Relaxed structures: Na3AlAs2

One point defect at a time was put into Na3AlAs2: Al vacancy; As vacancy. The perfect cell has 48 atoms. Its lattice was held, and the atoms relaxed.

Na3AlAs2 (Ibam), relaxed in HSE06:
{"group": "Ibam", "cell": {"a": 6.946, "b": 13.592, "c": 6.186}, "sites": [["Al", "4b", 0, 0.5, 0.25], ["As", "8j", 0.2006, 0.3971, 0], ["Na", "4a", 0, 0, 0.25], ["Na", "8j", 0.1856, 0.3101, 0.5]]}

Na3AlAs2 (Ibam), relaxed in PBEsol:
{"group": "Ibam", "cell": {"a": 6.853, "b": 13.618, "c": 6.158}, "sites": [["Al", "4b", 0, 0.5, 0.25], ["As", "8j", 0.2019, 0.3957, 0], ["Na", "4a", 0, 0, 0.25], ["Na", "8j", 0.1932, 0.3119, 0.5]]}

Na3AlAs2 (Ibam), relaxed in r2SCAN+D3(BJ)-ATM:
{"group": "Ibam", "cell": {"a": 6.756, "b": 13.578, "c": 6.114}, "sites": [["Al", "4b", 0, 0.5, 0.25], ["As", "8j", 0.2031, 0.3947, 0], ["Na", "4a", 0, 0, 0.25], ["Na", "8j", 0.2009, 0.3136, 0.5]]}

A neutral Al vacancy in Na3AlAs2 (Ibam), 48-atom cell, spin-polarized, relaxed in HSE06:
{"group": "F222", "cell": {"a": 12.372, "b": 13.893, "c": 27.184}, "sites": [["Al", "4a", 0, 0, 0], ["Al", "4c", 0.25, 0.25, 0.25], ["Al", "4d", 0.25, 0.25, 0.75], ["Al", "8e", 0.2465, 0, 0.5], ["Al", "8j", 0.0013, 0.25, 0.25], ["As", "16k", 0.1245, 0.1498, 0.8012], ["As", "16k", 0.1252, 0.1498, 0.3023], ["As", "16k", 0.126, 0.0981, 0.0517], ["As", "16k", 0.1267, 0.1033, 0.5508], ["Na", "8f", 0, 0.2472, 0], ["Na", "8g", 0, 0, 0.2501], ["Na", "8h", 0.25, 0.25, 0.0031], ["Na", "8i", 0.25, 0.0006, 0.25], ["Na", "16k", 0.1124, 0.091, 0.409], ["Na", "16k", 0.1205, 0.0951, 0.9047], ["Na", "16k", 0.1264, 0.1562, 0.6559], ["Na", "16k", 0.1317, 0.1571, 0.1544]]}

A neutral Al vacancy in Na3AlAs2 (Ibam), 48-atom cell, spin-polarized, relaxed in PBEsol (doubtful):
{"group": "F222", "cell": {"a": 12.317, "b": 13.705, "c": 27.235}, "sites": [["Al", "4a", 0, 0, 0], ["Al", "4c", 0.25, 0.25, 0.25], ["Al", "4d", 0.25, 0.25, 0.75], ["Al", "8e", 0.2451, 0, 0.5], ["Al", "8j", 0.0011, 0.25, 0.25], ["As", "16k", 0.1242, 0.1482, 0.8013], ["As", "16k", 0.1252, 0.1499, 0.3032], ["As", "16k", 0.1259, 0.098, 0.0524], ["As", "16k", 0.1295, 0.1065, 0.5517], ["Na", "8f", 0, 0.2482, 0], ["Na", "8g", 0, 0, 0.2513], ["Na", "8h", 0.25, 0.25, 0.0035], ["Na", "8i", 0.25, 0.0013, 0.25], ["Na", "16k", 0.1092, 0.093, 0.4106], ["Na", "16k", 0.1268, 0.1035, 0.9069], ["Na", "16k", 0.1289, 0.1544, 0.6562], ["Na", "16k", 0.13, 0.152, 0.1551]]}

A neutral Al vacancy in Na3AlAs2 (Ibam), 48-atom cell, spin-polarized, relaxed in r2SCAN:
{"group": "F222", "cell": {"a": 12.317, "b": 13.798, "c": 27.198}, "sites": [["Al", "4a", 0, 0, 0], ["Al", "4c", 0.25, 0.25, 0.25], ["Al", "4d", 0.25, 0.25, 0.75], ["Al", "8e", 0.2456, 0, 0.5], ["Al", "8j", 0.0013, 0.25, 0.25], ["As", "16k", 0.1245, 0.1489, 0.8014], ["As", "16k", 0.1252, 0.1494, 0.3027], ["As", "16k", 0.1261, 0.0984, 0.0521], ["As", "16k", 0.1278, 0.1044, 0.5517], ["Na", "8f", 0, 0.2476, 0], ["Na", "8g", 0, 0, 0.2503], ["Na", "8h", 0.25, 0.25, 0.0029], ["Na", "8i", 0.25, 0.0008, 0.25], ["Na", "16k", 0.1122, 0.0925, 0.4096], ["Na", "16k", 0.122, 0.0982, 0.9057], ["Na", "16k", 0.1268, 0.1546, 0.6566], ["Na", "16k", 0.1309, 0.1547, 0.1551]]}

A neutral Al vacancy in Na3AlAs2 (Ibam), 48-atom cell, spin-polarized, relaxed in r2SCAN+D3(BJ)-ATM:
{"group": "F222", "cell": {"a": 12.229, "b": 13.513, "c": 27.155}, "sites": [["Al", "4a", 0, 0, 0], ["Al", "4c", 0.25, 0.25, 0.25], ["Al", "4d", 0.25, 0.25, 0.75], ["Al", "8e", 0.2449, 0, 0.5], ["Al", "8j", 0.0011, 0.25, 0.25], ["As", "16k", 0.1245, 0.1482, 0.8023], ["As", "16k", 0.1251, 0.1487, 0.3033], ["As", "16k", 0.1264, 0.0989, 0.0528], ["As", "16k", 0.1273, 0.1049, 0.5527], ["Na", "8f", 0, 0.2483, 0], ["Na", "8g", 0, 0, 0.2502], ["Na", "8h", 0.25, 0.25, 0.0027], ["Na", "8i", 0.25, 0.0007, 0.25], ["Na", "16k", 0.1131, 0.097, 0.4099], ["Na", "16k", 0.1222, 0.1043, 0.9069], ["Na", "16k", 0.1269, 0.1492, 0.6576], ["Na", "16k", 0.13, 0.1495, 0.1561]]}

A neutral As vacancy in Na3AlAs2 (Ibam), 48-atom cell, spin-polarized, relaxed in HSE06:
47
Lattice="6.9463 0 6.186 6.9463 0 -6.186 0 13.5921 -6.186" pbc="T T T"
Na 6.907 13.574 -10.82
Na 5.699 9.431 -9.282
As 4.848 12.279 -9.135
Al 6.96 6.788 -7.728
Al 3.362 13.505 -7.517
Na 5.685 4.214 -6.186
As 8.345 5.371 -6.186
As 5.574 8.19 -6.186
Na 8.242 9.421 -6.186
Na 4.67 10.941 -6.186
Na 11.797 11.048 -6.186
As 1.826 11.956 -6.186
As 9.029 12.27 -6.186
Al 3.362 13.505 -4.856
Na 3.506 6.817 -4.623
Al 6.96 6.788 -4.644
Na 10.424 6.757 -4.648
As 9.079 1.42 -3.256
Na 4.79 2.592 -3.256
Na 2.155 11.001 -3.2
As 4.848 12.279 -3.237
Na 8.236 4.212 -3.115
As 5.559 5.38 -3.096
As 12.505 5.38 -3.09
As 1.397 8.18 -3.081
As 8.343 8.18 -3.105
Na 5.699 9.431 -3.09
Na 9.101 11.001 -2.987
Na 11.736 2.592 -2.93
Al 10.398 0.022 -1.616
Al 6.932 6.793 -1.554
Na 10.452 6.817 -1.564
Na 6.907 13.574 -1.553
Na 6.941 0.173 -1.534
Na 3.478 6.757 -1.538
As 11.767 1.391 0
Na 2.304 2.594 0
Na 9.116 2.633 0
Na 5.842 4.087 0
As 8.389 5.472 0
As 5.523 8.176 0
Na 8.262 9.178 0
Na 6.941 0.173 1.534
Al 10.398 0.022 1.616
Al 6.932 6.793 1.554
Na 8.236 4.212 3.115
As 9.079 1.42 3.256

A neutral As vacancy in Na3AlAs2 (Ibam), 48-atom cell, spin-polarized, relaxed in PBEsol:
47
Lattice="6.8527 0 6.1584 6.8527 0 -6.1584 0 13.6177 -6.1584" pbc="T T T"
Na 6.821 13.6 -10.772
Na 5.563 9.411 -9.247
As 4.798 12.273 -9.116
Al 6.868 6.8 -7.696
Al 3.341 13.534 -7.501
Na 5.554 4.254 -6.158
As 8.239 5.362 -6.158
As 5.491 8.219 -6.158
Na 8.185 9.408 -6.158
Na 4.67 10.988 -6.158
Na 11.688 11.09 -6.158
As 1.817 11.988 -6.158
As 8.886 12.278 -6.158
Al 3.341 13.534 -4.816
Na 3.456 6.829 -4.603
Al 6.868 6.8 -4.621
Na 10.283 6.768 -4.628
As 8.948 1.435 -3.232
Na 4.766 2.579 -3.24
Na 2.071 11.053 -3.16
As 4.798 12.273 -3.201
Na 1.32 4.243 -3.067
Na 8.173 4.243 -3.091
As 5.475 5.373 -3.079
As 12.328 5.373 -3.079
As 1.389 8.214 -3.07
As 8.241 8.214 -3.088
Na 5.563 9.411 -3.07
Na 8.923 11.053 -2.998
Na 11.618 2.579 -2.918
Al 10.26 0.021 -1.6
Na 10.309 6.829 -1.556
Na 6.829 0.175 -1.523
Na 3.43 6.768 -1.53
Al 6.842 6.806 -1.544
Na 6.821 13.6 -1.545
As 11.628 1.409 0
Na 2.198 2.566 0
Na 8.977 2.624 0
Na 5.693 4.127 0
As 8.281 5.454 0
As 5.442 8.211 0
Na 8.195 9.201 0
Na 6.829 0.175 1.523
Al 6.842 6.806 1.544
Al 10.26 0.021 1.6
As 8.948 1.435 3.232

A neutral As vacancy in Na3AlAs2 (Ibam), 48-atom cell, spin-polarized, relaxed in r2SCAN:
47
Lattice="6.8989 0 6.1584 6.8989 0 -6.1584 0 13.5989 -6.1584" pbc="T T T"
Na 6.864 13.581 -10.77
Na 5.623 9.406 -9.243
As 4.825 12.265 -9.108
Al 6.915 6.791 -7.695
Al 3.351 13.506 -7.492
Na 5.611 4.242 -6.158
As 8.294 5.362 -6.158
As 5.529 8.201 -6.158
Na 8.217 9.404 -6.158
Na 4.675 10.968 -6.158
Na 11.747 11.074 -6.158
As 1.815 11.962 -6.158
As 8.952 12.269 -6.158
Al 3.351 13.506 -4.825
Na 3.481 6.82 -4.601
Al 6.915 6.791 -4.622
Na 10.354 6.761 -4.629
As 9.013 1.427 -3.238
Na 4.781 2.579 -3.24
Na 2.104 11.03 -3.161
As 4.825 12.265 -3.208
Na 1.308 4.23 -3.064
Na 8.207 4.23 -3.095
As 5.515 5.375 -3.08
As 12.414 5.375 -3.078
As 1.396 8.196 -3.066
As 8.295 8.196 -3.092
Na 5.623 9.406 -3.073
Na 9.003 11.03 -2.998
Na 11.68 2.579 -2.918
Al 10.329 0.021 -1.604
Na 10.38 6.82 -1.558
Na 6.878 0.185 -1.52
Na 3.455 6.761 -1.529
Al 6.888 6.797 -1.545
Na 6.864 13.581 -1.547
As 11.7 1.402 0
Na 2.245 2.572 0
Na 9.037 2.619 0
Na 5.778 4.1 0
As 8.341 5.464 0
As 5.483 8.194 0
Na 8.234 9.18 0
Na 6.878 0.185 1.52
Al 6.888 6.797 1.545
Al 10.329 0.021 1.604
As 9.013 1.427 3.238

A neutral As vacancy in Na3AlAs2 (Ibam), 48-atom cell, spin-polarized, relaxed in r2SCAN+D3(BJ)-ATM:
47
Lattice="6.7565 0 6.1144 6.7565 0 -6.1144 0 13.5776 -6.1144" pbc="T T T"
Na 6.724 13.564 -10.69
Na 8.732 11.048 -9.231
As 4.737 12.215 -9.056
Al 6.774 6.779 -7.641
Al 3.289 13.473 -7.442
Na 5.421 4.268 -6.114
As 8.13 5.329 -6.114
As 5.407 8.207 -6.114
Na 8.123 9.361 -6.114
Na 4.658 10.983 -6.114
Na 11.593 11.09 -6.114
As 1.759 11.928 -6.114
As 8.741 12.237 -6.114
Al 3.289 13.473 -4.787
Na 10.142 6.748 -4.6
Na 3.411 6.808 -4.564
Al 6.774 6.779 -4.588
As 8.824 1.443 -3.217
Na 4.749 2.551 -3.219
As 4.737 12.215 -3.173
Na 8.108 4.251 -3.068
As 5.393 5.346 -3.054
As 12.15 5.346 -3.061
As 8.135 8.205 -3.071
Na 12.185 9.355 -3.07
Na 1.352 4.251 -3.047
As 1.379 8.205 -3.043
Na 5.428 9.355 -3.045
Na 8.732 11.048 -2.998
Na 11.506 2.551 -2.895
Al 10.114 0.018 -1.59
Na 10.167 6.808 -1.55
Na 6.708 0.21 -1.496
Na 3.385 6.748 -1.515
Al 6.749 6.789 -1.533
Na 6.724 13.564 -1.539
As 11.472 1.419 0
Na 2.127 2.536 0
Na 8.812 2.599 0
Na 5.602 4.096 0
As 8.182 5.431 0
As 5.363 8.208 0
Na 8.143 9.147 0
Na 6.708 0.21 1.496
Al 6.749 6.789 1.533
Al 10.114 0.018 1.59
As 8.824 1.443 3.217
